Monoclinic C4BiSbO6 from first principles

C4BiSbO6 was derived from C2BiO3 (C2/m) by replacing 50% of the Bi by Sb in an ordered pattern.

Method
The geometry is from HSE06+D3 (VASP, 520 eV cutoff) under symmetry constraints. Single-point runs followed with G0W0@HSE06 (VASP).

Computing times, on virtual CPUs of a shared AMD EPYC server
Method | k-points | One run
HSE06+D3 (VASP) | 2×2×3 | not given
r2SCAN+D3(BJ) (our DFT code) | 5×5×6 | 88 s on 1 CPU
r2SCAN+D4 (VASP) | 5×5×6 | not given
OFR2 (VASP) | 5×5×6 | not given
MN12-SX (VASP) | 3×3×4 | not given
G0W0@HSE06 (VASP) | 2×2×4 | not given
evGW0@r2SCAN (VASP) | 2×2×3 | not given
G0W0+BSE (VASP) | 6×6×9 | not given
One run is the wall time to compute the 12-atom cell from scratch, at fixed geometry with those k-points, plus any analysis of its bands, orbitals and charges, which differs between methods. Semilocal runs correct the energies, forces and stresses of HSE06+D3 (VASP) for a coarse k-mesh, and a single run's time leaves them out. The time of a method with +BSE in its name includes its semilocal bands and screening, but not the run whose gap it borrows.

The G0W0@HSE06 k-mesh misses a band edge, which was reached by a step of 0.32 eV along the r2SCAN+D3(BJ) bands. Spin-orbit coupling is left out of the properties listed below, though the crystal holds Bi and Sb. HSE06+D3 (VASP): In tests on layered crystals, this functional mostly had a layer's own lattice within 1%, but put the layers 2 to 3% too far apart. The HSE06+D3 k-mesh is coarse, which can put its gap about 0.1 eV off.

Structure
data_C4BiSbO6
_symmetry_space_group_name_H-M 'Cm'
_symmetry_Int_Tables_number 8
_cell_length_a 10.095
_cell_length_b 7.795
_cell_length_c 4.26
_cell_angle_alpha 90
_cell_angle_beta 94.43
_cell_angle_gamma 90
loop_
_atom_site_label
_atom_site_fract_x
_atom_site_fract_y
_atom_site_fract_z
C1 0.0541 0.4061 0.1304
C2 0.4447 0.0935 0.8851
O1 0.073 0 0.7354
O2 0.9359 0 0.2146
O3 0.1247 0.2994 0.2869
O4 0.3742 0.1984 0.7265
Sb1 0.1327 0 0.2869
Bi1 0.8629 0 0.7051

Properties
Property | HSE06+D3 | G0W0@HSE06
Band gap (eV) | 3.45 | 4.43
Volume per atom (Å³) | 13.92 | n/a

In HSE06+D3 the gap is indirect; the conduction edge is mainly C p and O p. The self-consistent evGW0@r2SCAN in the program VASP gives a band gap of 4.30 eV. rVV10 in our DFT code disagrees on the band gap, giving 2.00 eV. LDA in the program GPAW disagrees on the band gap, giving 2.08 eV. Excitons were added by the Bethe-Salpeter equation (G0W0+BSE, in VASP), on r2SCAN bands moved rigidly to the gap of G0W0@HSE06. In tests, such excitons' binding energies lay 10 to 90% above those of published calculations. The ions are held still. In a polar crystal their screening weakens the real binding, at times severalfold if it is well under 1 eV. The equation's k-mesh and limited bands can put its refractive index 5% off, or 10% near the absorption edge. Too narrow a borrowed gap puts the excitons too low by as much, and an index too high. In G0W0+BSE, the lowest direct exciton's binding energy is 1.44 eV and the mean refractive index at 589 nm is 2.07. The binding energy counts from the smallest direct gap, and that exciton is dark or weak.

Stability
At 0 K, HSE06+D3 finds no imaginary vibration at the zone centre, though the machine-learned potential MACE-MPA-0+D3(BJ) finds almost no stiffness against one strain.